Relaxed structures: C

In pure C, one C atom in 36 (site 1 of 2) was replaced by B, N or Si. All runs used one cell of 36 atoms, in which the atoms and the lattice relaxed.

B substituting for C (site 1 of 2) in C (P63/mmc), 1 in 36, spin-polarized, relaxed in rev-vdW-DF2 (VASP):
{"group": "R3m", "cell": {"a": 7.43, "c": 19.871}, "sites": [["B", "3a", 0, 0, 0.0832], ["C", "3a", 0, 0, 0.2499], ["C", "3a", 0, 0, 0.4166], ["C", "3a", 0, 0, 0.5834], ["C", "3a", 0, 0, 0.75], ["C", "3a", 0, 0, 0.9168], ["C", "9b", 0.111, 0.5555, 0.5833], ["C", "9b", 0.111, 0.5555, 0.2501], ["C", "9b", 0.1111, 0.5555, 0.9167], ["C", "9b", 0.2181, 0.4363, 0.7499], ["C", "9b", 0.2222, 0.1111, 0.75], ["C", "9b", 0.2222, 0.4444, 0.0833], ["C", "18c", 0, 0.3334, 0.9167], ["C", "18c", 0.0023, 0.3346, 0.4167]]}

N substituting for C (site 1 of 2) in C (P63/mmc), 1 in 36, spin-polarized, relaxed in rev-vdW-DF2 (VASP):
{"group": "R3m", "cell": {"a": 7.384, "c": 19.772}, "sites": [["C", "3a", 0, 0, 0.2497], ["C", "3a", 0, 0, 0.4167], ["C", "3a", 0, 0, 0.5831], ["C", "3a", 0, 0, 0.7502], ["C", "3a", 0, 0, 0.9169], ["C", "9b", 0.1111, 0.2222, 0.5832], ["C", "9b", 0.1111, 0.5555, 0.9164], ["C", "9b", 0.1111, 0.5555, 0.5834], ["C", "9b", 0.2208, 0.1104, 0.0834], ["C", "9b", 0.2218, 0.1109, 0.7502], ["C", "9b", 0.222, 0.111, 0.4167], ["C", "18c", 0, 0.3333, 0.5832], ["C", "18c", 0.0004, 0.3326, 0.0834], ["N", "3a", 0, 0, 0.0834]]}

Si substituting for C (site 1 of 2) in C (P63/mmc), 1 in 36, relaxed in rev-vdW-DF2 (VASP):
{"group": "R3m", "cell": {"a": 7.465, "c": 19.759}, "sites": [["C", "3a", 0, 0, 0.0768], ["C", "3a", 0, 0, 0.241], ["C", "3a", 0, 0, 0.4146], ["C", "3a", 0, 0, 0.5813], ["C", "3a", 0, 0, 0.7505], ["C", "9b", 0.0875, 0.5438, 0.5924], ["C", "9b", 0.1108, 0.2216, 0.5827], ["C", "9b", 0.111, 0.2219, 0.2415], ["C", "9b", 0.2209, 0.4417, 0.7483], ["C", "9b", 0.2219, 0.111, 0.75], ["C", "9b", 0.2222, 0.1111, 0.4149], ["C", "18c", 0.0007, 0.3336, 0.4158], ["C", "18c", 0.0012, 0.3382, 0.9149], ["Si", "3a", 0, 0, 0.9622]]}
